Relaxed structures from a DFT study of Na on Cd's site in CdS (P63mc)

They can include metastable forms and reference structures, such as a clean host or a free molecule. Learned potentials proposed many of the starting structures, and made any amorphous part.

A periodic cell (Cd23NaS24, charge -1), relaxed in r2SCAN+rVV10:
48
Lattice="8.2872 0 -6.7361 -4.1436 7.1769 -6.7361 4.1436 7.1769 6.7361" pbc="T T T"
Cd 4.173 4.816 -10.1
Cd 2.104 8.404 -10.072
Cd 6.205 8.403 -10.076
S 4.157 4.784 -7.561
S 2.074 8.358 -7.53
S 6.217 8.396 -7.535
Cd -2.059 6.014 -6.769
Na 8.265 2.385 -6.73
Cd 2.076 5.957 -6.74
Cd 6.242 5.995 -6.73
Cd -0.012 9.547 -6.73
Cd 4.135 9.571 -6.744
S 4.175 2.405 -4.227
S -2.063 6.017 -4.225
S 2.101 5.99 -4.205
S 6.241 6.005 -4.185
S 0.01 9.585 -4.183
S 4.154 9.591 -4.198
S 8.303 9.6 -4.207
S 6.226 13.176 -4.178
S 8.297 2.412 -4.092
Cd 2.112 1.223 -3.354
Cd 0.001 4.833 -3.358
Cd 4.176 4.784 -3.372
Cd 2.086 8.384 -3.377
Cd 6.235 8.401 -3.372
Cd 10.363 8.366 -3.359
Cd 4.145 11.987 -3.373
Cd 8.317 4.785 -3.341
S 2.145 1.171 -0.866
S -0.011 4.873 -0.87
S 10.266 8.312 -0.872
S 4.134 4.777 -0.832
S 8.261 4.786 -0.798
S 2.076 8.395 -0.837
S 6.17 8.38 -0.835
S 4.148 11.947 -0.835
S -0.009 11.98 -0.824
Cd 2.042 5.984 -0.037
Cd 6.19 5.99 -0.007
Cd 10.331 5.991 0.012
Cd 8.278 9.538 -0.041
Cd 0.005 9.587 -0.007
Cd 4.123 9.577 0.036
S 2.083 5.987 2.508
S 6.216 6.002 2.53
S 4.155 9.593 2.558
Cd 4.146 4.807 3.374

A periodic cell (Cd23NaS24, charge +1), relaxed in r2SCAN+rVV10:
48
Lattice="8.2872 0 -6.7361 -4.1436 7.1769 -6.7361 4.1436 7.1769 6.7361" pbc="T T T"
Cd 2.104 8.344 -10.127
Cd 6.161 8.32 -10.008
S 4.146 4.808 -7.579
S 2.069 8.403 -7.576
S 6.184 8.371 -7.484
Cd 4.161 9.667 -6.795
Cd 2.069 6.036 -6.74
Cd 6.21 5.993 -6.682
Cd 6.394 13.051 -6.722
Cd 8.325 9.332 -6.599
Cd 3.695 2.655 -6.488
Cd 0.353 9.811 -6.549
Na 8.43 2.908 -6.368
S -2.114 6.015 -4.279
S 2.127 5.988 -4.235
S 6.226 5.962 -4.159
S -0.039 9.484 -4.161
S 4.148 9.598 -4.237
S 6.264 13.149 -4.206
S 4.074 2.314 -4.07
S 8.397 9.49 -4.069
S 8.287 2.447 -3.885
Cd 4.157 4.771 -3.38
Cd -0.011 4.896 -3.444
Cd 2.109 8.364 -3.386
Cd 6.215 8.382 -3.45
Cd 8.331 11.923 -3.39
Cd 4.159 11.992 -3.441
Cd -0.034 11.897 -3.349
Cd 8.307 4.853 -3.244
S 1.08 0.89 -1.03
S -0.033 5.043 -0.977
S 11.398 8.106 -1.018
S 4.116 4.819 -0.852
S 2.131 8.377 -0.868
S 6.199 8.398 -0.893
S 4.121 12.118 -0.906
S -0.018 11.638 -0.846
S 8.32 4.945 -0.724
Cd 4.122 9.699 -0.175
Cd 2.033 6.015 -0.021
Cd 6.176 6.044 0.007
Cd 1.924 12.991 -0.046
S 4.171 9.721 2.347
S 2.083 5.94 2.507
S 6.165 5.924 2.52
Cd 2.279 8.339 3.251
Cd 6.037 8.326 3.259

A periodic cell (Cd47NaS48, charge -1), relaxed in r2SCAN+rVV10:
96
Lattice="0 0 13.4722 12.4308 7.1769 0 0 14.3539 0" pbc="T T T"
Cd 4.133 9.566 0.002
Cd 8.281 16.737 0.006
S 2.072 5.989 2.523
S 6.219 5.981 2.529
S 10.356 5.983 2.536
S 0.004 9.574 2.531
S 4.149 9.571 2.539
S 8.291 9.558 2.522
S 2.085 13.163 2.525
S 6.225 13.153 2.53
S 10.37 13.163 2.534
S 4.153 16.737 2.534
S 8.293 16.745 2.543
S 0.006 2.395 2.618
Cd 4.137 4.781 3.339
Cd 8.304 11.948 3.338
Cd 0.009 11.977 3.341
Cd 2.055 1.208 3.375
Cd 0.011 4.763 3.373
Cd 8.292 4.788 3.357
Cd 2.074 8.37 3.351
Cd 6.226 8.375 3.351
Cd 10.385 8.389 3.373
Cd 4.145 11.969 3.352
Cd 6.219 15.544 3.357
Cd 10.368 15.547 3.357
S 0.003 4.801 5.922
S 4.148 4.789 5.883
S 2.074 8.381 5.892
S 6.214 8.372 5.893
S 10.349 8.367 5.921
S 0.006 11.961 5.884
S 4.151 11.963 5.893
S 8.288 11.96 5.882
S 2.088 15.545 5.923
S 6.226 15.544 5.898
S 10.364 15.558 5.897
S 8.284 19.135 5.897
Cd 0.003 2.394 6.732
Cd 2.082 5.989 6.733
Cd 6.216 5.982 6.73
Cd 0.004 9.574 6.733
Cd 4.147 9.572 6.723
Cd 8.283 9.573 6.734
Cd 2.076 13.152 6.735
Cd 6.223 13.153 6.732
Cd 10.353 13.162 6.728
Cd 8.291 16.745 6.734
Cd 4.157 16.752 6.727
Cd 10.364 20.326 6.727
S 0.004 2.395 9.267
S 2.088 5.988 9.263
S 6.22 5.982 9.268
S 0.004 9.571 9.27
S 4.147 9.572 9.258
S 8.283 9.576 9.263
S 2.074 13.149 9.265
S 6.221 13.156 9.269
S 10.347 13.166 9.259
S 8.292 16.746 9.268
S 4.164 16.756 9.258
S 10.365 20.319 9.258
Cd 4.147 4.785 10.12
Cd 8.294 4.787 10.108
Cd 2.077 8.375 10.104
Cd 6.22 8.377 10.101
Cd 10.36 8.364 10.115
Cd 0.005 11.966 10.121
Cd 4.145 11.965 10.104
Cd 8.294 11.959 10.121
Cd 12.429 11.977 10.114
Cd 6.219 15.549 10.11
Cd 10.364 15.549 10.11
Cd 2.089 15.555 10.115
S 10.277 8.318 12.603
S 2.07 8.389 12.636
S 6.181 8.361 12.634
S 4.155 11.942 12.636
S 12.423 12.034 12.604
S 2.136 15.509 12.605
S 6.232 15.534 12.641
S 10.349 15.565 12.641
S 8.265 19.114 12.64
S 4.136 4.774 12.652
S 8.29 11.952 12.653
S 12.425 19.138 12.653
Cd 2.039 5.979 13.442
Cd 8.284 9.533 13.441
Cd 2.086 13.175 13.444
Cd 6.205 5.973 13.46
Cd 10.332 5.989 13.459
Na 12.416 9.559 13.465
Cd 6.218 13.144 13.461
Cd 10.382 13.159 13.458
Cd 4.133 16.711 13.458
Cd 12.426 16.747 13.462

A periodic cell (Cd47NaS48, charge +1), relaxed in r2SCAN+rVV10:
96
Lattice="0 0 13.4722 12.4308 7.1769 0 0 14.3539 0" pbc="T T T"
Cd 2.061 6.064 0.009
Cd 4.139 9.676 0.018
Cd 10.353 13.204 0.016
Cd 12.404 16.51 0.034
Cd 8.286 16.866 0.004
Cd 6.195 6.05 0.071
Cd 6.225 13.224 0.073
Cd 4.544 2.653 0.202
Cd 7.896 9.819 0.2
Na 0.155 2.918 0.409
S 2.074 5.962 2.54
S 4.181 9.562 2.543
S 2.054 13.115 2.499
S 10.324 13.142 2.544
S 8.228 16.75 2.534
S 10.353 20.298 2.489
S 6.176 5.965 2.591
S 8.299 9.521 2.604
S 6.231 13.145 2.592
S 4.1 16.699 2.597
S 12.419 16.678 2.553
S 12.417 9.592 2.907
Cd 12.413 19.084 3.337
Cd 4.106 4.758 3.438
Cd 8.281 4.783 3.373
Cd 10.377 8.283 3.425
Cd 2.1 8.361 3.355
Cd 8.295 11.932 3.444
Cd 4.131 11.951 3.371
Cd 2.024 15.458 3.43
Cd 10.301 15.541 3.351
Cd 6.208 8.345 3.467
Cd 12.412 12.044 3.461
Cd 6.202 15.53 3.455
S 8.272 4.79 5.901
S 2.1 8.379 5.886
S 4.142 11.961 5.9
S 10.308 15.556 5.881
S 12.415 19.093 5.871
S 4.138 4.731 5.961
S 10.309 8.313 5.956
S 6.214 8.37 5.987
S 8.266 11.908 5.968
S 12.42 12.055 5.973
S 2.094 15.49 5.964
S 6.194 15.552 5.976
Cd 12.416 9.592 6.5
Cd 2.042 13.087 6.739
Cd 10.307 13.186 6.747
Cd 12.419 16.691 6.677
Cd 2.103 6.01 6.75
Cd 6.201 5.958 6.753
Cd 4.131 9.592 6.763
Cd 6.202 13.147 6.753
Cd 4.111 16.711 6.849
Cd 8.277 16.77 6.754
Cd 10.367 20.269 6.757
Cd 8.296 9.534 6.857
S 12.421 9.705 9.063
S 12.426 16.666 9.214
S 2.12 6.006 9.27
S 6.198 5.954 9.292
S 4.158 9.6 9.295
S 2.05 13.095 9.269
S 6.222 13.136 9.292
S 10.303 13.176 9.265
S 8.271 16.777 9.288
S 10.381 20.288 9.283
S 8.365 9.489 9.409
S 4.063 16.671 9.4
Cd 1.877 1.162 9.942
Cd 10.547 8.347 9.996
Cd 12.429 12.041 10.037
Cd 4.129 4.744 10.089
Cd 8.283 4.807 10.126
Cd 2.084 8.383 10.103
Cd 6.202 8.353 10.062
Cd -0.001 11.858 10.072
Cd 8.289 11.92 10.08
Cd 4.144 11.983 10.138
Cd 6.227 15.534 10.062
Cd 10.341 15.552 10.099
S 1.062 0.893 12.431
S 11.379 8.131 12.477
S 12.426 12.246 12.519
S 4.133 4.84 12.643
S 2.148 8.427 12.63
S 6.188 8.399 12.62
S 8.275 12.007 12.634
S 6.236 15.574 12.62
S 10.253 15.571 12.627
S 12.409 18.849 12.59
S 8.289 4.917 12.665
S 4.131 12.084 12.674
Cd 1.911 13.001 13.448
Cd 10.501 20.222 13.434

A periodic cell (Cd23NaS24, charge +1), relaxed in HSE06:
48
Lattice="8.2872 0 -6.7361 -4.1436 7.1769 -6.7361 4.1436 7.1769 6.7361" pbc="T T T"
Cd 2.1 8.348 -10.124
Cd 6.163 8.32 -10.01
S 4.138 4.804 -7.567
S 2.075 8.41 -7.574
S 6.186 8.372 -7.485
Cd 4.166 9.667 -6.789
Cd 2.063 6.04 -6.746
Cd 6.211 5.991 -6.688
Cd 6.387 13.049 -6.717
Cd 8.323 9.36 -6.619
Cd 3.691 2.651 -6.496
Cd 0.36 9.81 -6.548
Na 8.427 2.899 -6.365
S -2.114 6.005 -4.273
S 2.126 5.986 -4.242
S 6.221 5.96 -4.163
S -0.035 9.487 -4.167
S 4.151 9.598 -4.228
S 6.267 13.149 -4.203
S 4.071 2.322 -4.086
S 8.392 9.486 -4.087
S 8.285 2.449 -3.87
Cd 4.152 4.773 -3.372
Cd -0.007 4.889 -3.44
Cd 2.108 8.361 -3.389
Cd 6.214 8.379 -3.443
Cd -0.034 11.893 -3.351
Cd 8.329 11.914 -3.385
Cd 4.153 11.997 -3.449
Cd 8.306 4.857 -3.242
S 1.08 0.877 -1.046
S -0.025 5.047 -0.971
S 11.406 8.082 -1.032
S 2.126 8.382 -0.871
S 6.191 8.399 -0.885
S 4.118 12.103 -0.911
S 4.125 4.816 -0.841
S -0.015 11.679 -0.848
S 8.319 4.938 -0.726
Cd 4.117 9.694 -0.162
Cd 2.041 6.02 -0.02
Cd 6.179 6.046 0.011
Cd 1.934 12.994 -0.042
S 4.171 9.709 2.36
S 2.088 5.944 2.513
S 6.156 5.932 2.522
Cd 2.274 8.34 3.248
Cd 6.041 8.327 3.252

A periodic cell (Cd23NaS24, charge -1), relaxed in HSE06:
48
Lattice="8.2872 0 -6.7361 -4.1436 7.1769 -6.7361 4.1436 7.1769 6.7361" pbc="T T T"
Cd 4.173 4.816 -10.1
Cd 2.104 8.404 -10.072
Cd 6.205 8.403 -10.076
S 4.157 4.784 -7.561
S 2.074 8.358 -7.53
S 6.217 8.396 -7.535
Cd -2.059 6.014 -6.769
Na 8.265 2.385 -6.73
Cd 2.076 5.957 -6.74
Cd 6.242 5.995 -6.73
Cd -0.012 9.547 -6.73
Cd 4.135 9.571 -6.744
S 4.175 2.405 -4.227
S -2.063 6.017 -4.225
S 2.101 5.99 -4.205
S 6.241 6.005 -4.185
S 0.01 9.585 -4.183
S 4.154 9.591 -4.198
S 8.303 9.6 -4.207
S 6.226 13.176 -4.178
S 8.297 2.412 -4.092
Cd 2.112 1.223 -3.354
Cd 0.001 4.833 -3.358
Cd 4.176 4.784 -3.372
Cd 2.086 8.384 -3.377
Cd 6.235 8.401 -3.372
Cd 10.363 8.366 -3.359
Cd 4.145 11.987 -3.373
Cd 8.317 4.785 -3.341
S 2.145 1.171 -0.866
S -0.011 4.873 -0.87
S 10.266 8.312 -0.872
S 4.134 4.777 -0.832
S 8.261 4.786 -0.798
S 2.076 8.395 -0.837
S 6.17 8.38 -0.835
S 4.148 11.947 -0.835
S -0.009 11.98 -0.824
Cd 2.042 5.984 -0.037
Cd 6.19 5.99 -0.007
Cd 10.331 5.991 0.012
Cd 8.278 9.538 -0.041
Cd 0.005 9.587 -0.007
Cd 4.123 9.577 0.036
S 2.083 5.987 2.508
S 6.216 6.002 2.53
S 4.155 9.593 2.558
Cd 4.146 4.807 3.374

A periodic cell (Cd23NaS24, net moment 1 μB), relaxed in HSE06:
48
Lattice="8.2872 0 -6.7361 -4.1436 7.1769 -6.7361 4.1436 7.1769 6.7361" pbc="T T T"
Cd 4.157 4.811 -10.109
S 4.148 4.794 -7.57
S 6.223 8.394 -7.56
S 2.067 8.369 -7.543
Cd -2.048 5.994 -6.759
Cd 4.146 9.581 -6.776
Cd 2.073 5.981 -6.736
Cd 6.232 5.998 -6.744
S 4.159 2.404 -4.212
S -2.06 5.988 -4.216
S 2.089 5.992 -4.204
S 6.225 6 -4.195
S 0.01 9.579 -4.193
S 4.152 9.582 -4.228
S 8.291 9.59 -4.205
S 6.218 13.175 -4.192
S 8.298 2.408 -4.066
Cd 6.233 1.219 -3.353
Cd 4.16 4.792 -3.373
Cd 8.298 4.792 -3.369
Cd -2.066 8.375 -3.377
Cd 2.089 8.385 -3.377
Cd 6.219 8.392 -3.377
Cd 10.359 8.381 -3.356
Cd 4.148 11.968 -3.377
Cd 2.101 1.202 -3.338
Cd 0.012 4.811 -3.341
S 2.152 1.156 -0.853
S -0.005 4.881 -0.856
S 10.258 8.329 -0.866
S 4.136 4.792 -0.835
S 8.271 4.806 -0.82
S 2.083 8.403 -0.838
S 6.19 8.375 -0.839
S 4.16 11.945 -0.84
S -0.004 11.975 -0.831
Na -0.003 2.396 -0.004
Cd 4.139 2.392 -0.001
Cd 2.051 5.999 -0.021
Cd 6.201 5.988 0.003
Cd 10.351 5.998 0.002
Cd 0.005 9.584 -0.005
Cd 4.144 9.577 0.035
Cd 8.274 9.567 -0.015
S 2.077 5.994 2.523
S 6.217 5.988 2.535
S 4.156 9.579 2.558
Cd 4.14 4.794 3.367

A periodic cell (Cd23NaS24, charge +1), relaxed in DD-RSH-CAM:
48
Lattice="8.2872 0 -6.7361 -4.1436 7.1769 -6.7361 4.1436 7.1769 6.7361" pbc="T T T"
Cd 2.101 8.349 -10.124
Cd 6.163 8.321 -10.009
S 4.138 4.803 -7.568
S 2.073 8.412 -7.575
S 6.186 8.369 -7.483
Cd 4.166 9.668 -6.793
Cd 2.064 6.043 -6.748
Cd 6.21 5.988 -6.688
Cd 6.39 13.054 -6.716
Cd 8.323 9.358 -6.617
Cd 0.344 9.801 -6.554
Cd 3.707 2.644 -6.499
Na 8.426 2.899 -6.364
S -2.113 6.006 -4.273
S 2.126 5.983 -4.243
S 6.221 5.959 -4.161
S -0.037 9.486 -4.167
S 4.149 9.599 -4.231
S 6.269 13.149 -4.202
S 4.072 2.32 -4.083
S 8.393 9.485 -4.083
S 8.286 2.451 -3.879
Cd 4.152 11.998 -3.451
Cd 4.152 4.771 -3.372
Cd -0.007 4.887 -3.439
Cd 2.106 8.36 -3.39
Cd 6.213 8.378 -3.444
Cd 8.33 11.915 -3.385
Cd -0.035 11.892 -3.35
Cd 8.307 4.857 -3.241
S 1.075 0.885 -1.039
S -0.025 5.035 -0.966
S 11.41 8.092 -1.027
S 2.126 8.38 -0.87
S 6.194 8.402 -0.886
S 4.118 12.108 -0.913
S 4.124 4.814 -0.841
S -0.015 11.677 -0.846
S 8.319 4.943 -0.723
Cd 4.117 9.695 -0.167
Cd 2.042 6.018 -0.02
Cd 6.177 6.049 0.01
Cd 1.932 12.997 -0.042
S 4.173 9.71 2.356
S 2.088 5.945 2.513
S 6.154 5.933 2.522
Cd 2.277 8.342 3.249
Cd 6.04 8.328 3.256

A periodic cell (Cd23NaS24, charge -1), relaxed in DD-RSH-CAM:
48
Lattice="8.2872 0 -6.7361 -4.1436 7.1769 -6.7361 4.1436 7.1769 6.7361" pbc="T T T"
Cd 4.17 4.813 -10.102
Cd 6.205 8.4 -10.085
S 4.152 4.789 -7.563
S 2.072 8.363 -7.538
S 6.218 8.388 -7.538
Cd -2.063 6.015 -6.764
Na 8.265 2.389 -6.734
Cd 2.075 5.966 -6.742
Cd 6.242 5.985 -6.729
Cd -0.017 9.551 -6.729
Cd 4.137 9.572 -6.749
S 4.164 2.406 -4.222
S -2.061 6.009 -4.219
S 2.097 5.99 -4.205
S 6.237 6.004 -4.181
S 0.014 9.583 -4.181
S 4.154 9.59 -4.2
S 8.3 9.598 -4.204
S 6.225 13.175 -4.178
S 8.298 2.412 -4.106
Cd 2.102 1.222 -3.351
Cd 0.004 4.822 -3.351
Cd 4.17 4.786 -3.372
Cd 2.087 8.382 -3.374
Cd 6.232 8.399 -3.372
Cd 10.365 8.372 -3.353
Cd 4.147 11.984 -3.37
Cd 6.244 1.23 -3.347
Cd 8.313 4.783 -3.348
S 2.133 1.175 -0.862
S -0.009 4.863 -0.862
S 10.276 8.323 -0.867
S 4.138 4.779 -0.833
S 8.267 4.79 -0.801
S 2.076 8.395 -0.834
S 6.18 8.381 -0.834
S 4.147 11.949 -0.832
S -0.007 11.975 -0.827
Cd 2.044 5.98 -0.034
Cd 6.195 5.99 -0.006
Cd 10.34 6.001 0.01
Cd 8.289 9.547 -0.032
Cd 0.004 9.585 -0.005
Cd 4.13 9.576 0.031
S 2.081 5.993 2.511
S 6.217 5.998 2.532
S 4.153 9.591 2.553
Cd 4.144 4.806 3.37

A periodic cell (Cd23NaS24, net moment 1 μB), relaxed in DD-RSH-CAM:
48
Lattice="8.2872 0 -6.7361 -4.1436 7.1769 -6.7361 4.1436 7.1769 6.7361" pbc="T T T"
Cd 4.156 4.793 -10.106
S 4.142 4.788 -7.574
S 2.097 8.362 -7.575
S 6.204 8.411 -7.6
Cd 6.216 6 -6.773
Cd 2.07 5.964 -6.741
Cd 4.137 9.58 -6.731
S 4.138 2.423 -4.224
S -2.055 5.964 -4.223
S 2.078 6.003 -4.207
S 6.213 6.015 -4.224
S 0.046 9.599 -4.221
S 4.16 9.586 -4.212
S 8.295 9.579 -4.213
S 6.224 13.154 -4.216
S 8.306 2.408 -3.897
Cd 6.12 1.159 -3.367
Cd 4.152 4.809 -3.374
Cd 8.305 4.925 -3.354
Cd -1.939 8.319 -3.397
Cd 2.102 8.387 -3.364
Cd 6.228 8.402 -3.363
Cd 4.147 11.975 -3.37
Cd 2.09 1.209 -3.326
Cd 0.021 4.796 -3.326
Cd 10.366 8.388 -3.335
S 2.147 1.161 -0.826
S 4.136 4.788 -0.844
S 8.255 4.783 -0.831
S -0.006 4.867 -0.822
S 10.27 8.339 -0.835
S 2.072 8.406 -0.835
S 6.17 8.373 -0.836
S 4.161 11.939 -0.84
S -0.008 11.975 -0.833
Na -0.007 2.382 -0.053
Cd 4.152 2.385 -0.033
Cd 2.059 6.005 -0.033
Cd 6.185 5.992 0.002
Cd 10.337 5.992 -0.027
Cd 0.001 9.591 -0.011
Cd 4.13 9.574 0.045
Cd 8.257 9.553 -0.035
Cd 2.096 13.159 -0.038
S 2.102 6.005 2.513
S 6.228 5.999 2.532
S 4.156 9.581 2.57
Cd 4.161 4.809 3.373
